Monoclinic InBY4Sb6 from first principles

This crystal was built from InGaAl4N6 (Cm; itself made from AlN by substitution) by replacing Al by Y, then replacing N by Sb, then replacing Ga by B.

Our DFT code relaxed the cell in r2SCAN, with our DFT code's soft PAW datasets, plane waves to 500 eV, Gaussian smearing of 0.1 eV. A copy was also relaxed with the hybrid HISS (our DFT code) and PBEsol (our DFT code).

Computing times, on virtual CPUs of a shared AMD EPYC server
Method | k-points | One run
r2SCAN (our DFT code) | 6×6×3 | 2 min on 1 CPU
PBEsol (our DFT code) | 6×6×3 | 95 s on 1 CPU
MS-B86bl (VASP) | 6×6×3 | not given
r2SCAN+SOC (our DFT code) | 6×6×3 | 2.6 min on 4 CPUs
HISS (our DFT code) | 6×6×3 | 2 min on 8 CPUs
One run is the wall time to compute the 12-atom cell from scratch, at fixed geometry with those k-points, plus any analysis of its bands, orbitals and charges, which differs between methods.

A machine-learned potential finds that this structure, once disturbed, distorts and gains at least 150 meV per atom. HISS tends to make a metal's bands too wide and its moments too large, so a GGA is often nearer to measurement. HISS is a doubly range-separated hybrid on PBE, with exact exchange only at middle range. The density of states is a broadened average over interpolated bands, and can be 20% or more from the value at the Fermi level itself.

The crystal is monoclinic (Cm). Its primitive cell in POSCAR format:
InBY4Sb6
1.0
0 -4.7061 0
-7.5951 2.3531 -0.9637
1.2446 0 -10.9925
Sb Y B In
6 4 1 1
Direct
0.8704 0.7408 0.7952
0.2465 0.4931 0.0641
0.552 0.1041 0.186
0.9224 0.8449 0.4094
0.174 0.348 0.4247
0.6064 0.2128 0.7498
0.4439 0.8877 0.9246
0.3534 0.7067 0.2904
0.0284 0.0568 0.6271
0.7575 0.515 0.5656
0.1327 0.2654 0.2226
0.6723 0.3446 0.9805

Method | Formation energy (eV/atom) | Volume per atom (Å³) | Density of states within 0.4 eV of E_F (states/eV per atom) | Highest phonon at Γ (cm⁻¹)
r2SCAN | −0.449 | 33.21 | 0.19 | 440
HISS | n/a | 32.95 | 0.10 | n/a
PBEsol | −0.278 | 31.47 | 0.29 | 437

It has no band gap in r2SCAN, and the states at the Fermi level are mainly Sb p and Y d. It has none in HISS either.

At 0 K, r2SCAN finds it unstable, with imaginary vibration at the zone centre (down to 113i cm⁻¹).